Relaxed structures: Nb14WPt

In Nb14WPt, one Nb atom in 28 (site 3 of 6) was replaced by V or Mo. All runs used one cell of 32 atoms, in which the atoms and the lattice relaxed.

Nb14WPt (Cmmm), relaxed in r2SCAN:
{"group": "Cmmm", "cell": {"a": 6.54, "b": 9.395, "c": 9.164}, "sites": [["Nb", "2a", 0, 0, 0], ["Nb", "2b", 0, 0.5, 0], ["Nb", "4e", 0.25, 0.25, 0], ["Nb", "4f", 0.25, 0.25, 0.5], ["Nb", "8n", 0, 0.2494, 0.2534], ["Nb", "8o", 0.2448, 0.5, 0.2542], ["Pt", "2d", 0, 0, 0.5], ["W", "2c", 0, 0.5, 0.5]]}

Nb14WPt (Cmmm), relaxed in PBEsol:
{"group": "Cmmm", "cell": {"a": 6.486, "b": 9.287, "c": 9.108}, "sites": [["Nb", "2a", 0, 0, 0], ["Nb", "2b", 0, 0.5, 0], ["Nb", "4e", 0.25, 0.25, 0], ["Nb", "4f", 0.25, 0.25, 0.5], ["Nb", "8n", 0, 0.2492, 0.2535], ["Nb", "8o", 0.2451, 0.5, 0.2535], ["Pt", "2d", 0, 0, 0.5], ["W", "2c", 0, 0.5, 0.5]]}

Nb14WPt (Cmmm), relaxed in HSE06:
{"group": "Cmmm", "cell": {"a": 6.516, "b": 9.396, "c": 9.095}, "sites": [["Nb", "2a", 0, 0, 0], ["Nb", "2b", 0, 0.5, 0], ["Nb", "4e", 0.25, 0.25, 0], ["Nb", "4f", 0.25, 0.25, 0.5], ["Nb", "8n", 0, 0.2494, 0.2534], ["Nb", "8o", 0.2444, 0.5, 0.2541], ["Pt", "2d", 0, 0, 0.5], ["W", "2c", 0, 0.5, 0.5]]}

Nb14WPt (Cmmm), relaxed in HSE03:
{"group": "Cmmm", "cell": {"a": 6.518, "b": 9.392, "c": 9.109}, "sites": [["Nb", "2a", 0, 0, 0], ["Nb", "2b", 0, 0.5, 0], ["Nb", "4e", 0.25, 0.25, 0], ["Nb", "4f", 0.25, 0.25, 0.5], ["Nb", "8n", 0, 0.2494, 0.2534], ["Nb", "8o", 0.2445, 0.5, 0.254], ["Pt", "2d", 0, 0, 0.5], ["W", "2c", 0, 0.5, 0.5]]}

V substituting for Nb (site 3 of 6) in Nb14WPt (Cmmm), 1 in 28, relaxed in r2SCAN:
{"group": "C2/m", "cell": {"a": 11.415, "b": 18.281, "c": 6.524, "beta": 124.81}, "sites": [["Nb", "2a", 0, 0, 0], ["Nb", "2b", 0, 0.5, 0], ["Nb", "2c", 0, 0, 0.5], ["Nb", "4g", 0, 0.2499, 0], ["Nb", "4h", 0, 0.2496, 0.5], ["Nb", "4i", 0.2461, 0.5, 0.9944], ["Nb", "4i", 0.2464, 0.5, 0.4991], ["Nb", "8j", 0.0004, 0.3748, 0.7482], ["Nb", "8j", 0.0006, 0.1261, 0.751], ["Nb", "8j", 0.2484, 0.3737, 0.744], ["Nb", "8j", 0.2493, 0.3732, 0.2547], ["Pt", "4e", 0.25, 0.25, 0], ["V", "2d", 0, 0.5, 0.5], ["W", "4f", 0.25, 0.25, 0.5]]}

V substituting for Nb (site 3 of 6) in Nb14WPt (Cmmm), 1 in 28, relaxed in PBEsol:
{"group": "C2/m", "cell": {"a": 11.305, "b": 18.154, "c": 6.468, "beta": 124.86}, "sites": [["Nb", "2a", 0, 0, 0], ["Nb", "2b", 0, 0.5, 0], ["Nb", "2c", 0, 0, 0.5], ["Nb", "4g", 0, 0.25, 0], ["Nb", "4h", 0, 0.2497, 0.5], ["Nb", "4i", 0.2465, 0.5, 0.9948], ["Nb", "4i", 0.2468, 0.5, 0.4993], ["Nb", "8j", 0.0006, 0.3747, 0.7485], ["Nb", "8j", 0.0008, 0.1263, 0.7512], ["Nb", "8j", 0.2485, 0.3741, 0.7443], ["Nb", "8j", 0.2494, 0.3736, 0.2545], ["Pt", "4e", 0.25, 0.25, 0], ["V", "2d", 0, 0.5, 0.5], ["W", "4f", 0.25, 0.25, 0.5]]}

V substituting for Nb (site 3 of 6) in Nb14WPt (Cmmm), 1 in 28, relaxed in HSE06:
{"group": "C2/m", "cell": {"a": 11.399, "b": 18.141, "c": 6.502, "beta": 124.73}, "sites": [["Nb", "2a", 0, 0, 0], ["Nb", "2b", 0, 0.5, 0], ["Nb", "2c", 0, 0, 0.5], ["Nb", "4g", 0, 0.2496, 0], ["Nb", "4h", 0, 0.2494, 0.5], ["Nb", "4i", 0.2452, 0.5, 0.9932], ["Nb", "4i", 0.2457, 0.5, 0.4989], ["Nb", "8j", 0.0005, 0.3751, 0.7477], ["Nb", "8j", 0.0006, 0.126, 0.7509], ["Nb", "8j", 0.2483, 0.3736, 0.7437], ["Nb", "8j", 0.249, 0.3733, 0.255], ["Pt", "4e", 0.25, 0.25, 0], ["V", "2d", 0, 0.5, 0.5], ["W", "4f", 0.25, 0.25, 0.5]]}

V substituting for Nb (site 3 of 6) in Nb14WPt (Cmmm), 1 in 28, relaxed in HSE03:
{"group": "C2/m", "cell": {"a": 11.398, "b": 18.173, "c": 6.503, "beta": 124.75}, "sites": [["Nb", "2a", 0, 0, 0], ["Nb", "2b", 0, 0.5, 0], ["Nb", "2c", 0, 0, 0.5], ["Nb", "4g", 0, 0.2498, 0], ["Nb", "4h", 0, 0.2496, 0.5], ["Nb", "4i", 0.2455, 0.5, 0.9933], ["Nb", "4i", 0.2459, 0.5, 0.499], ["Nb", "8j", 0.0004, 0.3751, 0.7477], ["Nb", "8j", 0.0006, 0.126, 0.7509], ["Nb", "8j", 0.2485, 0.3737, 0.7439], ["Nb", "8j", 0.2492, 0.3733, 0.255], ["Pt", "4e", 0.25, 0.25, 0], ["V", "2d", 0, 0.5, 0.5], ["W", "4f", 0.25, 0.25, 0.5]]}

Mo substituting for Nb (site 3 of 6) in Nb14WPt (Cmmm), 1 in 28, relaxed in r2SCAN:
{"group": "C2/m", "cell": {"a": 11.387, "b": 18.385, "c": 6.529, "beta": 124.91}, "sites": [["Mo", "2c", 0, 0, 0.5], ["Nb", "2a", 0, 0, 0], ["Nb", "2b", 0, 0.5, 0], ["Nb", "2d", 0, 0.5, 0.5], ["Nb", "4g", 0, 0.2501, 0], ["Nb", "4h", 0, 0.2502, 0.5], ["Nb", "4i", 0.2462, 0, 0.9944], ["Nb", "4i", 0.2468, 0, 0.4993], ["Nb", "8j", 0.0004, 0.1254, 0.7481], ["Nb", "8j", 0.0005, 0.3738, 0.7506], ["Nb", "8j", 0.2498, 0.1269, 0.2551], ["Nb", "8j", 0.25, 0.1272, 0.7456], ["Pt", "4e", 0.25, 0.25, 0], ["W", "4f", 0.25, 0.25, 0.5]]}

Mo substituting for Nb (site 3 of 6) in Nb14WPt (Cmmm), 1 in 28, relaxed in PBEsol:
{"group": "C2/m", "cell": {"a": 11.278, "b": 18.25, "c": 6.478, "beta": 124.99}, "sites": [["Mo", "2d", 0, 0.5, 0.5], ["Nb", "2a", 0, 0, 0], ["Nb", "2b", 0, 0.5, 0], ["Nb", "2c", 0, 0, 0.5], ["Nb", "4g", 0, 0.2499, 0], ["Nb", "4h", 0, 0.2498, 0.5], ["Nb", "4i", 0.2467, 0.5, 0.9951], ["Nb", "4i", 0.2471, 0.5, 0.4994], ["Nb", "8j", 0.0006, 0.3744, 0.7486], ["Nb", "8j", 0.0008, 0.1263, 0.7508], ["Nb", "8j", 0.2498, 0.3732, 0.7458], ["Nb", "8j", 0.2499, 0.3733, 0.2549], ["Pt", "4e", 0.25, 0.25, 0], ["W", "4f", 0.25, 0.25, 0.5]]}

Mo substituting for Nb (site 3 of 6) in Nb14WPt (Cmmm), 1 in 28, relaxed in HSE06:
{"group": "C2/m", "cell": {"a": 11.362, "b": 18.26, "c": 6.499, "beta": 124.73}, "sites": [["Mo", "2c", 0, 0, 0.5], ["Nb", "2a", 0, 0, 0], ["Nb", "2b", 0, 0.5, 0], ["Nb", "2d", 0, 0.5, 0.5], ["Nb", "4g", 0, 0.2502, 0], ["Nb", "4h", 0, 0.2503, 0.5], ["Nb", "4i", 0.2457, 0, 0.9939], ["Nb", "4i", 0.2463, 0, 0.4991], ["Nb", "8j", 0.0004, 0.3739, 0.7505], ["Nb", "8j", 0.0005, 0.1251, 0.7479], ["Nb", "8j", 0.2498, 0.3727, 0.2545], ["Nb", "8j", 0.2499, 0.1269, 0.2557], ["Pt", "4e", 0.25, 0.25, 0], ["W", "4f", 0.25, 0.25, 0.5]]}

Mo substituting for Nb (site 3 of 6) in Nb14WPt (Cmmm), 1 in 28, relaxed in HSE03:
{"group": "C2/m", "cell": {"a": 11.364, "b": 18.285, "c": 6.503, "beta": 124.78}, "sites": [["Mo", "2c", 0, 0, 0.5], ["Nb", "2a", 0, 0, 0], ["Nb", "2b", 0, 0.5, 0], ["Nb", "2d", 0, 0.5, 0.5], ["Nb", "4g", 0, 0.2502, 0], ["Nb", "4h", 0, 0.2502, 0.5], ["Nb", "4i", 0.2458, 0, 0.994], ["Nb", "4i", 0.2464, 0, 0.4992], ["Nb", "8j", 0.0004, 0.1251, 0.7479], ["Nb", "8j", 0.0005, 0.3739, 0.7505], ["Nb", "8j", 0.2499, 0.3728, 0.2544], ["Nb", "8j", 0.2499, 0.1269, 0.2556], ["Pt", "4e", 0.25, 0.25, 0], ["W", "4f", 0.25, 0.25, 0.5]]}
